Relaxed structures: IrPt

The outermost plane of Ir on both faces of a (010) film of IrPt was replaced by Co, Ni or Ag. The film has 8 atoms in its cell. They relaxed, at the in-plane lattice that an earlier step gave it.

A (010) film of IrPt, about 8 Å thick, relaxed in PBEsol (Quantum ESPRESSO):
8
Lattice="5.4873 0 0 0 2.7446 0 0 0 18.7852" pbc="T T F"
Pt 0.699 0 6.515
Ir 3.414 0 6.627
Ir 2.09 1.372 8.419
Pt 4.798 1.372 8.441
Pt 0.689 0 10.344
Ir 3.397 0 10.366
Ir 2.073 1.372 12.158
Pt 4.788 1.372 12.27

A (010) film of IrPt, about 8 Å thick, with Co for the outermost Ir, spin-polarized, relaxed in PBEsol (Quantum ESPRESSO):
8
Lattice="5.4873 0 0 0 2.7446 0 0 0 18.7695" pbc="T T F"
Pt 0.78 0 6.552
Co 3.367 0 6.74
Pt 4.79 1.372 8.357
Ir 2.101 1.372 8.453
Ir 3.386 0 10.316
Pt 0.697 0 10.412
Co 2.12 1.372 12.03
Pt 4.707 1.372 12.217

A (010) film of IrPt, about 8 Å thick, with Ni for the outermost Ir, spin-polarized, relaxed in PBEsol (Quantum ESPRESSO):
8
Lattice="5.4873 0 0 0 2.7446 0 0 0 18.7695" pbc="T T F"
Pt 0.754 0 6.576
Ni 3.356 0 6.782
Pt 4.788 1.372 8.389
Ir 2.076 1.372 8.472
Ir 3.411 0 10.297
Pt 0.699 0 10.381
Ni 2.131 1.372 11.988
Pt 4.734 1.372 12.193

A (010) film of IrPt, about 8 Å thick, with Ag for the outermost Ir, relaxed in PBEsol (Quantum ESPRESSO):
8
Lattice="5.4873 0 0 0 2.7446 0 0 0 18.7695" pbc="T T F"
Ag 3.434 0 6.298
Pt 0.743 0 6.584
Pt 4.764 1.372 8.379
Ir 2.059 1.372 8.509
Ir 3.428 0 10.26
Pt 0.723 0 10.39
Pt 4.744 1.372 12.186
Ag 2.053 1.372 12.471
